Relaxed structures: VPt3

In VPt3, one V atom in 8 was replaced by Ti or Nb. All runs used one cell of 32 atoms, in which the atoms and the lattice relaxed.

Ti substituting for V in VPt3 (Pm-3m), 1 in 8, spin-polarized, relaxed in PBEsol:
{"group": "Pm-3m", "cell": {"a": 7.748}, "sites": [["Pt", "12i", 0, 0.2504, 0.2504], ["Pt", "12j", 0.25, 0.25, 0.5], ["Ti", "1a", 0, 0, 0], ["V", "1b", 0.5, 0.5, 0.5], ["V", "3c", 0, 0.5, 0.5], ["V", "3d", 0, 0, 0.5]]}

Nb substituting for V in VPt3 (Pm-3m), 1 in 8, spin-polarized, relaxed in PBEsol:
{"group": "Pm-3m", "cell": {"a": 7.763}, "sites": [["Nb", "1a", 0, 0, 0], ["Pt", "12i", 0, 0.2509, 0.2509], ["Pt", "12j", 0.2504, 0.2504, 0.5], ["V", "1b", 0.5, 0.5, 0.5], ["V", "3c", 0, 0.5, 0.5], ["V", "3d", 0, 0, 0.5]]}
